Relaxed structures: Sc2InN3

One point defect at a time was put into Sc2InN3: N vacancy (next to 4 In and 2 Sc); Sc vacancy (site 2 of 3); In vacancy. The perfect cell has 48 atoms. Its lattice was held, and the atoms relaxed.

Sc2InN3 (P4/mmm), relaxed in r2SCAN:
{"group": "P4/mmm", "cell": {"a": 3.214, "c": 13.737}, "sites": [["In", "2h", 0.5, 0.5, 0.331], ["N", "1a", 0, 0, 0], ["N", "1d", 0.5, 0.5, 0.5], ["N", "2g", 0, 0, 0.3316], ["N", "2h", 0.5, 0.5, 0.1605], ["Sc", "1b", 0, 0, 0.5], ["Sc", "1c", 0.5, 0.5, 0], ["Sc", "2g", 0, 0, 0.1634]]}

Sc2InN3 (P4/mmm), relaxed in r2SCAN+D3(BJ)-ATM:
{"group": "P4/mmm", "cell": {"a": 3.206, "c": 13.701}, "sites": [["In", "2g", 0, 0, 0.331], ["N", "1b", 0, 0, 0.5], ["N", "1c", 0.5, 0.5, 0], ["N", "2g", 0, 0, 0.1606], ["N", "2h", 0.5, 0.5, 0.3316], ["Sc", "1a", 0, 0, 0], ["Sc", "1d", 0.5, 0.5, 0.5], ["Sc", "2h", 0.5, 0.5, 0.1635]]}

A neutral N vacancy (next to 4 In and 2 Sc) in Sc2InN3 (P4/mmm), 48-atom cell, relaxed in r2SCAN:
{"group": "I4mm", "cell": {"a": 6.428, "c": 27.474}, "sites": [["In", "8c", 0.2475, 0.2475, 0.4151], ["In", "8c", 0.2486, 0.2486, 0.0854], ["N", "2a", 0, 0, 0.0831], ["N", "2a", 0, 0, 0.25], ["N", "2a", 0, 0, 0.584], ["N", "2a", 0, 0, 0.7503], ["N", "2a", 0, 0, 0.916], ["N", "4b", 0, 0.5, 0.0835], ["N", "4b", 0, 0.5, 0.2501], ["N", "4b", 0, 0.5, 0.416], ["N", "8c", 0.2479, 0.2479, 0.4994], ["N", "8c", 0.2486, 0.2486, 0.3308], ["N", "8c", 0.2499, 0.2499, 0.1696], ["Sc", "2a", 0, 0, 0.1691], ["Sc", "2a", 0, 0, 0.3274], ["Sc", "2a", 0, 0, 0.5054], ["Sc", "2a", 0, 0, 0.669], ["Sc", "2a", 0, 0, 0.832], ["Sc", "2a", 0, 0, 0.9989], ["Sc", "4b", 0, 0.5, 0.0001], ["Sc", "4b", 0, 0.5, 0.169], ["Sc", "4b", 0, 0.5, 0.3309], ["Sc", "8c", 0.2487, 0.2487, 0.7497]]}

A neutral N vacancy (next to 4 In and 2 Sc) in Sc2InN3 (P4/mmm), 48-atom cell, relaxed in PBEsol:
{"group": "I4mm", "cell": {"a": 6.393, "c": 27.367}, "sites": [["In", "8c", 0.2468, 0.2468, 0.4149], ["In", "8c", 0.2486, 0.2486, 0.0856], ["N", "2a", 0, 0, 0.0831], ["N", "2a", 0, 0, 0.25], ["N", "2a", 0, 0, 0.5842], ["N", "2a", 0, 0, 0.7503], ["N", "2a", 0, 0, 0.9159], ["N", "4b", 0, 0.5, 0.0836], ["N", "4b", 0, 0.5, 0.2501], ["N", "4b", 0, 0.5, 0.4159], ["N", "8c", 0.2477, 0.2477, 0.4994], ["N", "8c", 0.2485, 0.2485, 0.3303], ["N", "8c", 0.2499, 0.2499, 0.17], ["Sc", "2a", 0, 0, 0.1693], ["Sc", "2a", 0, 0, 0.3272], ["Sc", "2a", 0, 0, 0.5056], ["Sc", "2a", 0, 0, 0.6692], ["Sc", "2a", 0, 0, 0.8319], ["Sc", "2a", 0, 0, 0.9986], ["Sc", "4b", 0, 0.5, 0.0002], ["Sc", "4b", 0, 0.5, 0.1693], ["Sc", "4b", 0, 0.5, 0.3306], ["Sc", "8c", 0.2487, 0.2487, 0.7498]]}

A neutral N vacancy (next to 4 In and 2 Sc) in Sc2InN3 (P4/mmm), 48-atom cell, relaxed in r2SCAN+D3(BJ)-ATM:
{"group": "I4mm", "cell": {"a": 6.413, "c": 27.402}, "sites": [["In", "8c", 0.2473, 0.2473, 0.4151], ["In", "8c", 0.2486, 0.2486, 0.0854], ["N", "2a", 0, 0, 0.0831], ["N", "2a", 0, 0, 0.25], ["N", "2a", 0, 0, 0.584], ["N", "2a", 0, 0, 0.7503], ["N", "2a", 0, 0, 0.916], ["N", "4b", 0, 0.5, 0.0835], ["N", "4b", 0, 0.5, 0.2501], ["N", "4b", 0, 0.5, 0.416], ["N", "8c", 0.2478, 0.2478, 0.4994], ["N", "8c", 0.2485, 0.2485, 0.3308], ["N", "8c", 0.2499, 0.2499, 0.1696], ["Sc", "2a", 0, 0, 0.169], ["Sc", "2a", 0, 0, 0.3275], ["Sc", "2a", 0, 0, 0.5053], ["Sc", "2a", 0, 0, 0.669], ["Sc", "2a", 0, 0, 0.8321], ["Sc", "2a", 0, 0, 0.9988], ["Sc", "4b", 0, 0.5, 0.0001], ["Sc", "4b", 0, 0.5, 0.169], ["Sc", "4b", 0, 0.5, 0.3309], ["Sc", "8c", 0.2488, 0.2488, 0.7498]]}

A neutral Sc vacancy (site 2 of 3) in Sc2InN3 (P4/mmm), 48-atom cell, relaxed in r2SCAN:
{"group": "I4mm", "cell": {"a": 6.428, "c": 27.474}, "sites": [["In", "8c", 0.2446, 0.2446, 0.4126], ["In", "8c", 0.25, 0.25, 0.5846], ["N", "2a", 0, 0, 0.084], ["N", "2a", 0, 0, 0.2447], ["N", "2a", 0, 0, 0.4227], ["N", "2a", 0, 0, 0.5849], ["N", "2a", 0, 0, 0.7492], ["N", "2a", 0, 0, 0.9168], ["N", "4b", 0, 0.5, 0.0843], ["N", "4b", 0, 0.5, 0.2506], ["N", "4b", 0, 0.5, 0.4156], ["N", "8c", 0.2362, 0.2362, 0.8302], ["N", "8c", 0.2491, 0.2491, 0.0003], ["N", "8c", 0.2494, 0.2494, 0.6695], ["Sc", "2a", 0, 0, 0.1681], ["Sc", "2a", 0, 0, 0.5007], ["Sc", "2a", 0, 0, 0.6704], ["Sc", "2a", 0, 0, 0.8318], ["Sc", "2a", 0, 0, 0.9977], ["Sc", "4b", 0, 0.5, 0.1692], ["Sc", "4b", 0, 0.5, 0.3318], ["Sc", "4b", 0, 0.5, 0.4992], ["Sc", "8c", 0.2451, 0.2451, 0.2519]]}

A neutral Sc vacancy (site 2 of 3) in Sc2InN3 (P4/mmm), 48-atom cell, relaxed in PBEsol:
{"group": "I4mm", "cell": {"a": 6.393, "c": 27.367}, "sites": [["In", "8c", 0.2448, 0.2448, 0.4123], ["In", "8c", 0.25, 0.25, 0.0848], ["N", "2a", 0, 0, 0.0841], ["N", "2a", 0, 0, 0.2447], ["N", "2a", 0, 0, 0.4228], ["N", "2a", 0, 0, 0.5851], ["N", "2a", 0, 0, 0.7493], ["N", "2a", 0, 0, 0.9167], ["N", "4b", 0, 0.5, 0.0844], ["N", "4b", 0, 0.5, 0.2506], ["N", "4b", 0, 0.5, 0.4156], ["N", "8c", 0.2363, 0.2363, 0.8297], ["N", "8c", 0.2491, 0.2491, 0.0003], ["N", "8c", 0.2494, 0.2494, 0.67], ["Sc", "2a", 0, 0, 0.1684], ["Sc", "2a", 0, 0, 0.5009], ["Sc", "2a", 0, 0, 0.6706], ["Sc", "2a", 0, 0, 0.8316], ["Sc", "2a", 0, 0, 0.9977], ["Sc", "4b", 0, 0.5, 0.1694], ["Sc", "4b", 0, 0.5, 0.3316], ["Sc", "4b", 0, 0.5, 0.4992], ["Sc", "8c", 0.2452, 0.2452, 0.2518]]}

A neutral Sc vacancy (site 2 of 3) in Sc2InN3 (P4/mmm), 48-atom cell, relaxed in r2SCAN+D3(BJ)-ATM:
{"group": "I4mm", "cell": {"a": 6.413, "c": 27.402}, "sites": [["In", "8c", 0.2446, 0.2446, 0.4127], ["In", "8c", 0.25, 0.25, 0.5846], ["N", "2a", 0, 0, 0.084], ["N", "2a", 0, 0, 0.2447], ["N", "2a", 0, 0, 0.4226], ["N", "2a", 0, 0, 0.5849], ["N", "2a", 0, 0, 0.7493], ["N", "2a", 0, 0, 0.9167], ["N", "4b", 0, 0.5, 0.0843], ["N", "4b", 0, 0.5, 0.2506], ["N", "4b", 0, 0.5, 0.4156], ["N", "8c", 0.2365, 0.2365, 0.8302], ["N", "8c", 0.2491, 0.2491, 0.0003], ["N", "8c", 0.2494, 0.2494, 0.6695], ["Sc", "2a", 0, 0, 0.1681], ["Sc", "2a", 0, 0, 0.5007], ["Sc", "2a", 0, 0, 0.6703], ["Sc", "2a", 0, 0, 0.8319], ["Sc", "2a", 0, 0, 0.9978], ["Sc", "4b", 0, 0.5, 0.1692], ["Sc", "4b", 0, 0.5, 0.3318], ["Sc", "4b", 0, 0.5, 0.4992], ["Sc", "8c", 0.2451, 0.2451, 0.2519]]}

A neutral In vacancy in Sc2InN3 (P4/mmm), 48-atom cell, spin-polarized, relaxed in r2SCAN:
{"group": "I4mm", "cell": {"a": 6.428, "c": 27.474}, "sites": [["In", "2a", 0, 0, 0.3347], ["In", "2a", 0, 0, 0.6651], ["In", "2a", 0, 0, 0.8338], ["In", "4b", 0, 0.5, 0.1653], ["In", "4b", 0, 0.5, 0.334], ["N", "2a", 0, 0, 0.0776], ["N", "2a", 0, 0, 0.2527], ["N", "2a", 0, 0, 0.4193], ["N", "2a", 0, 0, 0.5787], ["N", "2a", 0, 0, 0.7522], ["N", "2a", 0, 0, 0.9193], ["N", "4b", 0, 0.5, 0.0807], ["N", "4b", 0, 0.5, 0.2497], ["N", "4b", 0, 0.5, 0.4197], ["N", "8c", 0.2373, 0.2373, 0.666], ["N", "8c", 0.2498, 0.2498, 0.8346], ["N", "8c", 0.25, 0.25, 0.9997], ["Sc", "2a", 0, 0, 0.5013], ["Sc", "2a", 0, 0, 0.9999], ["Sc", "4b", 0, 0.5, 0.0004], ["Sc", "8c", 0.2459, 0.2459, 0.0832], ["Sc", "8c", 0.2468, 0.2468, 0.2479], ["Sc", "8c", 0.2498, 0.2498, 0.4186]]}

A neutral In vacancy in Sc2InN3 (P4/mmm), 48-atom cell, spin-polarized, relaxed in PBEsol:
{"group": "I4mm", "cell": {"a": 6.393, "c": 27.367}, "sites": [["In", "2a", 0, 0, 0.3347], ["In", "2a", 0, 0, 0.6649], ["In", "2a", 0, 0, 0.834], ["In", "4b", 0, 0.5, 0.165], ["In", "4b", 0, 0.5, 0.3342], ["N", "2a", 0, 0, 0.0776], ["N", "2a", 0, 0, 0.2523], ["N", "2a", 0, 0, 0.4198], ["N", "2a", 0, 0, 0.5784], ["N", "2a", 0, 0, 0.7522], ["N", "2a", 0, 0, 0.9198], ["N", "4b", 0, 0.5, 0.0802], ["N", "4b", 0, 0.5, 0.2498], ["N", "4b", 0, 0.5, 0.4202], ["N", "8c", 0.2382, 0.2382, 0.6659], ["N", "8c", 0.2498, 0.2498, 0.8348], ["N", "8c", 0.2499, 0.2499, 0.9998], ["Sc", "2a", 0, 0, 0.5012], ["Sc", "2a", 0, 0, 0], ["Sc", "4b", 0, 0.5, 0.0005], ["Sc", "8c", 0.2462, 0.2462, 0.083], ["Sc", "8c", 0.247, 0.247, 0.2477], ["Sc", "8c", 0.2497, 0.2497, 0.4188]]}

A neutral In vacancy in Sc2InN3 (P4/mmm), 48-atom cell, spin-polarized, relaxed in r2SCAN+D3(BJ)-ATM:
{"group": "I4mm", "cell": {"a": 6.413, "c": 27.402}, "sites": [["In", "2a", 0, 0, 0.3347], ["In", "2a", 0, 0, 0.6651], ["In", "2a", 0, 0, 0.8338], ["In", "4b", 0, 0.5, 0.1653], ["In", "4b", 0, 0.5, 0.334], ["N", "2a", 0, 0, 0.0777], ["N", "2a", 0, 0, 0.2526], ["N", "2a", 0, 0, 0.4193], ["N", "2a", 0, 0, 0.5788], ["N", "2a", 0, 0, 0.7522], ["N", "2a", 0, 0, 0.9193], ["N", "4b", 0, 0.5, 0.0807], ["N", "4b", 0, 0.5, 0.2497], ["N", "4b", 0, 0.5, 0.4197], ["N", "8c", 0.2377, 0.2377, 0.666], ["N", "8c", 0.2498, 0.2498, 0.8346], ["N", "8c", 0.2499, 0.2499, 0.9997], ["Sc", "2a", 0, 0, 0.5013], ["Sc", "2a", 0, 0, 0.9999], ["Sc", "4b", 0, 0.5, 0.0005], ["Sc", "8c", 0.2459, 0.2459, 0.0833], ["Sc", "8c", 0.2468, 0.2468, 0.2479], ["Sc", "8c", 0.2498, 0.2498, 0.4186]]}
